Relaxed structures: Ca6SeTe5

In Ca6SeTe5, one Te atom in 20 (site 1 of 3) was replaced by I or Bi. All runs used one cell of 48 atoms, in which the atoms and the lattice relaxed.

Ca6SeTe5 (C2/m), relaxed in SOGGA11-X (VASP):
{"group": "C2/m", "cell": {"a": 7.75, "b": 13.39, "c": 7.723, "beta": 109.35}, "sites": [["Ca", "4i", 0.2397, 0.5, 0.2553], ["Ca", "8j", 0.242, 0.3393, 0.7439], ["Se", "2d", 0, 0.5, 0.5], ["Te", "2a", 0, 0, 0], ["Te", "4g", 0, 0.3313, 0], ["Te", "4h", 0, 0.1666, 0.5]]}

I substituting for Te (site 1 of 3) in Ca6SeTe5 (C2/m), 1 in 20, relaxed in r2SCAN (our DFT code):
{"group": "C2/m", "cell": {"a": 19.443, "b": 13.364, "c": 14.792, "beta": 128.5}, "sites": [["Ca", "4i", 0.0562, 0, 0.6837], ["Ca", "4i", 0.0574, 0.5, 0.1838], ["Ca", "4i", 0.1944, 0.5, 0.5684], ["Ca", "4i", 0.2036, 0, 0.069], ["Ca", "8j", 0.0642, 0.3386, 0.692], ["Ca", "8j", 0.0676, 0.1669, 0.2008], ["Ca", "8j", 0.1849, 0.3388, 0.0573], ["Ca", "8j", 0.185, 0.1607, 0.5574], ["I", "2a", 0, 0, 0], ["Se", "4i", 0.1224, 0.5, 0.8741], ["Se", "4i", 0.1242, 0, 0.3726], ["Te", "2d", 0, 0.5, 0.5], ["Te", "4g", 0, 0.3287, 0], ["Te", "4h", 0, 0.1691, 0.5], ["Te", "4i", 0.2498, 0, 0.7502], ["Te", "8j", 0.1243, 0.1655, 0.8757], ["Te", "8j", 0.1262, 0.3354, 0.3776], ["Te", "8j", 0.2485, 0.1681, 0.2475]]}

I substituting for Te (site 1 of 3) in Ca6SeTe5 (C2/m), 1 in 20, relaxed in PBEsol (our DFT code):
{"group": "C2/m", "cell": {"a": 19.178, "b": 13.182, "c": 14.591, "beta": 128.5}, "sites": [["Ca", "4i", 0.0561, 0, 0.6832], ["Ca", "4i", 0.0575, 0.5, 0.1834], ["Ca", "4i", 0.1945, 0.5, 0.5689], ["Ca", "4i", 0.2031, 0, 0.0693], ["Ca", "8j", 0.0643, 0.3387, 0.6924], ["Ca", "8j", 0.0675, 0.1665, 0.2007], ["Ca", "8j", 0.1849, 0.339, 0.0569], ["Ca", "8j", 0.185, 0.1606, 0.5571], ["I", "2a", 0, 0, 0], ["Se", "4i", 0.1223, 0.5, 0.874], ["Se", "4i", 0.1243, 0, 0.3728], ["Te", "2d", 0, 0.5, 0.5], ["Te", "4g", 0, 0.328, 0], ["Te", "4h", 0, 0.1698, 0.5], ["Te", "4i", 0.2497, 0, 0.7501], ["Te", "8j", 0.1244, 0.1654, 0.8756], ["Te", "8j", 0.1262, 0.3357, 0.3777], ["Te", "8j", 0.2486, 0.1689, 0.2475]]}

I substituting for Te (site 1 of 3) in Ca6SeTe5 (C2/m), 1 in 20, relaxed in HSE06 (VASP):
{"group": "C2/m", "cell": {"a": 19.433, "b": 13.374, "c": 14.791, "beta": 128.48}, "sites": [["Ca", "4i", 0.0564, 0, 0.6839], ["Ca", "4i", 0.0579, 0.5, 0.1842], ["Ca", "4i", 0.1949, 0.5, 0.5692], ["Ca", "4i", 0.2039, 0, 0.0694], ["Ca", "8j", 0.0646, 0.3387, 0.6925], ["Ca", "8j", 0.0682, 0.1669, 0.2019], ["Ca", "8j", 0.1853, 0.3388, 0.0578], ["Ca", "8j", 0.1854, 0.1609, 0.5581], ["I", "2a", 0, 0, 0], ["Se", "4i", 0.122, 0.5, 0.8737], ["Se", "4i", 0.124, 0, 0.3722], ["Te", "2d", 0, 0.5, 0.5], ["Te", "4g", 0, 0.3284, 0], ["Te", "4h", 0, 0.1692, 0.5], ["Te", "4i", 0.2498, 0, 0.7502], ["Te", "8j", 0.1242, 0.1655, 0.8756], ["Te", "8j", 0.1262, 0.3356, 0.3778], ["Te", "8j", 0.2484, 0.1682, 0.2472]]}

Bi substituting for Te (site 1 of 3) in Ca6SeTe5 (C2/m), 1 in 20, spin-polarized, relaxed in r2SCAN (our DFT code):
{"group": "C2/m", "cell": {"a": 19.476, "b": 13.322, "c": 14.875, "beta": 128.43}, "sites": [["Bi", "2a", 0, 0, 0], ["Ca", "4i", 0.0558, 0.5, 0.1828], ["Ca", "4i", 0.0569, 0, 0.6835], ["Ca", "4i", 0.1935, 0.5, 0.5666], ["Ca", "4i", 0.1949, 0, 0.066], ["Ca", "8j", 0.0649, 0.3392, 0.6928], ["Ca", "8j", 0.0675, 0.1594, 0.2011], ["Ca", "8j", 0.1848, 0.3381, 0.0567], ["Ca", "8j", 0.1857, 0.1613, 0.559], ["Se", "4i", 0.124, 0.5, 0.8749], ["Se", "4i", 0.1265, 0, 0.3801], ["Te", "2d", 0, 0.5, 0.5], ["Te", "4g", 0, 0.3259, 0], ["Te", "4h", 0, 0.1689, 0.5], ["Te", "4i", 0.2486, 0.5, 0.2482], ["Te", "8j", 0.125, 0.1667, 0.874], ["Te", "8j", 0.1253, 0.3343, 0.376], ["Te", "8j", 0.2498, 0.3312, 0.7497]]}

Bi substituting for Te (site 1 of 3) in Ca6SeTe5 (C2/m), 1 in 20, spin-polarized, relaxed in PBEsol (our DFT code):
{"group": "C2/m", "cell": {"a": 19.205, "b": 13.143, "c": 14.656, "beta": 128.4}, "sites": [["Bi", "2a", 0, 0, 0], ["Ca", "4i", 0.0562, 0, 0.6832], ["Ca", "4i", 0.0563, 0.5, 0.1833], ["Ca", "4i", 0.1941, 0.5, 0.5673], ["Ca", "4i", 0.1953, 0, 0.0668], ["Ca", "8j", 0.0647, 0.3392, 0.693], ["Ca", "8j", 0.0665, 0.1597, 0.1981], ["Ca", "8j", 0.1848, 0.3387, 0.0563], ["Ca", "8j", 0.1854, 0.161, 0.5581], ["Se", "4i", 0.1241, 0.5, 0.8746], ["Se", "4i", 0.1264, 0, 0.3795], ["Te", "2d", 0, 0.5, 0.5], ["Te", "4g", 0, 0.328, 0], ["Te", "4h", 0, 0.1698, 0.5], ["Te", "4i", 0.2494, 0.5, 0.2488], ["Te", "8j", 0.1252, 0.1664, 0.8745], ["Te", "8j", 0.1253, 0.3343, 0.3758], ["Te", "8j", 0.2498, 0.3301, 0.7501]]}

Bi substituting for Te (site 1 of 3) in Ca6SeTe5 (C2/m), 1 in 20, spin-polarized, relaxed in HSE06 (VASP):
{"group": "C2/m", "cell": {"a": 19.472, "b": 13.325, "c": 14.887, "beta": 128.41}, "sites": [["Bi", "2a", 0, 0, 0], ["Ca", "4i", 0.0557, 0.5, 0.1824], ["Ca", "4i", 0.0569, 0, 0.6834], ["Ca", "4i", 0.1935, 0.5, 0.5668], ["Ca", "4i", 0.1951, 0, 0.0661], ["Ca", "8j", 0.0649, 0.3393, 0.6927], ["Ca", "8j", 0.0678, 0.1594, 0.202], ["Ca", "8j", 0.1847, 0.3381, 0.0566], ["Ca", "8j", 0.1857, 0.1613, 0.5592], ["Se", "4i", 0.124, 0.5, 0.875], ["Se", "4i", 0.1266, 0, 0.3805], ["Te", "2d", 0, 0.5, 0.5], ["Te", "4g", 0, 0.3252, 0], ["Te", "4h", 0, 0.1691, 0.5], ["Te", "4i", 0.2485, 0.5, 0.248], ["Te", "8j", 0.125, 0.1667, 0.8739], ["Te", "8j", 0.1254, 0.3345, 0.3762], ["Te", "8j", 0.2499, 0.3311, 0.7498]]}

Bi substituting for Te (site 1 of 3) in Ca6SeTe5 (C2/m), 1 in 20, spin-polarized, relaxed in SOGGA11-X (VASP):
{"group": "C2/m", "cell": {"a": 19.469, "b": 13.329, "c": 14.901, "beta": 128.25}, "sites": [["Bi", "2a", 0, 0, 0], ["Ca", "4i", 0.0555, 0.5, 0.1822], ["Ca", "4i", 0.057, 0, 0.6835], ["Ca", "4i", 0.1935, 0.5, 0.5667], ["Ca", "4i", 0.1953, 0, 0.0662], ["Ca", "8j", 0.065, 0.3394, 0.6928], ["Ca", "8j", 0.0681, 0.1593, 0.2029], ["Ca", "8j", 0.1846, 0.3381, 0.0566], ["Ca", "8j", 0.1856, 0.1612, 0.5593], ["Se", "4i", 0.124, 0.5, 0.875], ["Se", "4i", 0.1266, 0, 0.3805], ["Te", "2d", 0, 0.5, 0.5], ["Te", "4g", 0, 0.3255, 0], ["Te", "4h", 0, 0.1687, 0.5], ["Te", "4i", 0.2484, 0.5, 0.248], ["Te", "8j", 0.125, 0.1668, 0.8738], ["Te", "8j", 0.1254, 0.3344, 0.3763], ["Te", "8j", 0.2498, 0.3315, 0.7496]]}
